Computed properties of Y2Pd4Sn (R-3m)

The starting structure is a calculated one from the Alexandria database (agm006004764).

Method
r2SCAN: meta-GGA DFT (VASP), gave the structure
PBEsol: plane-wave DFT (Quantum ESPRESSO), relaxed for itself
PET-OMat-S: machine-learned potential, relaxed for itself

Computing times, on virtual CPUs of a shared Intel Xeon server
Method | k-points | One run
r2SCAN (VASP) | 9×9×9 | not given
PBEsol (Quantum ESPRESSO) | 9×9×9 | 6.7 min on 8 CPUs
TM (VASP) | 9×9×9 | not given
PET-OMat-S | n/a | under 1 s on 1 CPU
One run is the wall time to compute the 7-atom cell from scratch, at fixed geometry with those k-points, plus any analysis of its bands, orbitals and charges, which differs between methods.

The density of states is a broadened average over interpolated bands, and can be 20% or more from the value at the Fermi level itself.

Structure
data_Y2Pd4Sn
_symmetry_space_group_name_H-M 'R-3m'
_symmetry_Int_Tables_number 166
_cell_length_a 4.544
_cell_length_b 4.544
_cell_length_c 23.614
_cell_angle_alpha 90
_cell_angle_beta 90
_cell_angle_gamma 120
loop_
_atom_site_label
_atom_site_fract_x
_atom_site_fract_y
_atom_site_fract_z
Y1 0 0 0.4279
Pd1 0 0 0.1767
Pd2 0 0 0.3011
Sn1 0 0 0

Properties
Property | Method and value
Formation energy (eV/atom) | r2SCAN gives −0.847, PBEsol gives −0.818, PET-OMat-S gives −0.817
Volume per atom (Å³) | r2SCAN gives 20.11, PBEsol gives 19.44, PET-OMat-S gives 20.37
Bulk modulus (GPa) | PET-OMat-S gives 92
Density of states at E_F (states/eV per atom) | r2SCAN gives 0.44, PBEsol gives 0.45
Shear modulus (GPa) | PET-OMat-S gives 25
Debye temperature from elasticity (K) | PET-OMat-S gives 212

It has no band gap in r2SCAN.

Stability
At 0 K, PET-OMat-S finds no imaginary vibration in a supercell of 56 atoms.